Relaxed structures: MoReSe4

In a sheet of MoReSe4, every Re atom was replaced by Zr, Ta or W. Each began in the structure of MoReSe4, and the atoms and the in-plane lattice relaxed within its symmetry.

A sheet of MoZrSe4, relaxed in PBE (GPAW):
6
Lattice="0 -6.1078 0 3.4799 0 0 0 0 16.641" pbc="T T F"
Se 1.74 -1.091 6.586
Se 0 -3.973 6.686
Mo 1.74 -3.032 8.32
Zr 0 -0.074 8.32
Se 0 -3.973 9.955
Se 1.74 -1.091 10.055

A sheet of MoZrSe4, held on the lattice of MoReSe4, relaxed in PBE (GPAW):
6
Lattice="0 -5.7894 0 3.2442 0 0 0 0 16.5444" pbc="T T F"
Se 1.622 -1.011 6.425
Se 0 -3.793 6.574
Mo 1.622 -2.861 8.27
Zr 0 -0.075 8.27
Se 0 -3.793 9.966
Se 1.622 -1.011 10.116
